NaLa4VO8 (Cmmm)

The starting structure is that of LiLa4CoO8 (Cmmm), with Co replaced by V, and Li replaced by Na.

VASP relaxed the atoms and the lattice in PBE+U, with PBE PAW potentials (O, Na_pv, V_pv, La), a 520 eV cutoff, Gaussian smearing of 0.05 eV, U = 3.25 eV on V d and 4×4×2 k-points along the computed cell's own vectors. r2SCAN was run once at that geometry, with no U, from the same starting spins. The spins are collinear and spin–orbit coupling is left out, so no moment has an orbital part. An atom's moment is the part within a sphere round it, so the atoms' moments needn't add up to the cell's. In a test, such moments on V to Ni lay typically 0.2 to 0.4 μB from measured ordered moments. In a test, a search of spin orders like the one below ended with antiparallel spins for three in four known antiferromagnets, and with parallel ones for seven in eight ferromagnets.

Computing times, on virtual CPUs of a shared server
Method | k-points | Work | Runs | Total CPU time
PBE+U (VASP) | 4×4×2 | 1 cell of 28 atoms, relaxed | 7 | 7.5 h
r2SCAN (VASP) | 4×4×2 | 1 cell of 28 atoms, fixed geometry | 1 | 2 h
A total includes any relaxation, mostly from another method's geometry, and further runs for band edges, spin states, other properties or references, whose cells and meshes can differ.

A machine-learned potential finds that the relaxed structure, once disturbed, distorts and gains about 57 meV per atom or more. The PBE+U formation energy is against the pure elements, each relaxed by the same method but with no U on V. It includes the fitted corrections of Wang et al. (2021) that the Materials Project uses: −0.687 eV for each O and −1.700 eV for each V. In a test on known compounds, such values lay typically 0.05 eV per atom from measured enthalpies, and over 0.18 in one case of ten. It doesn't show whether the crystal is stable against other compounds.

The crystal is orthorhombic (Cmmm). Its 28-atom cell in fractional coordinates:
a, b, c = 5.654, 5.717, 12.477 Å; α, β, γ = 90°, 90°, 90°
O 0.5 0.5 0.1881
O 0.5 0.5 0.8119
O 0.5 0 0.3231
O 0.5 0 0.6769
O 0.756 0.2373 0
O 0.244 0.2373 0
O 0.244 0.7627 0
O 0.756 0.7627 0
O 0 0.5 0.6881
O 0 0.5 0.3119
O 0 0 0.8231
O 0 0 0.1769
O 0.256 0.2373 0.5
O 0.744 0.2373 0.5
O 0.744 0.7627 0.5
O 0.256 0.7627 0.5
Na 0.5 0.5 0
Na 0 0.5 0.5
V 0 0 0
V 0.5 0 0.5
La 0.5 0 0.8624
La 0.5 0 0.1376
La 0.5 0.5 0.6365
La 0.5 0.5 0.3635
La 0 0 0.3624
La 0 0 0.6376
La 0 0.5 0.1365
La 0 0.5 0.8635

Spin moments in μB, in the same order of atoms:
PBE+U: 0.00 0.00 0.00 0.00 0.00 0.00 0.00 0.00 0.00 0.00 0.00 0.00 0.00 0.00 0.00 0.00 0.00 0.00 1.80 −1.80 0.01 0.01 −0.01 −0.01 −0.01 −0.01 0.01 0.01
r2SCAN: 0.00 0.00 0.00 0.00 0.00 0.00 0.00 0.00 0.00 0.00 0.00 0.00 0.00 0.00 0.00 0.00 0.00 0.00 1.72 −1.72 0.01 0.01 −0.01 −0.01 −0.01 −0.01 0.01 0.01

Net spin moment of the 28-atom cell: PBE+U gives 0.00 μB, r2SCAN gives 0.00 μB
Formation energy: PBE+U gives −3.291 eV/atom
Volume: PBE+U gives 14.40 Å³ per atom

In PBE+U the state given has antiparallel spins that cancel, and a gap at the computed k-points. Its spins started with sizes of 3 μB on V. The cell was doubled to hold this order. The crystal was first relaxed from a start with parallel spins, and two other patterns of signs were then tried at that geometry. The lower lay 1 meV per atom of V below the first state, so it was relaxed in its turn and is the one given. The first had parallel spins, with a net moment of 4.00 μB for this cell. So small a difference leaves the true order open. The relaxation kept the symmetry of the atoms and their starting spins. Any distortions of under 0.02 Å were then averaged out.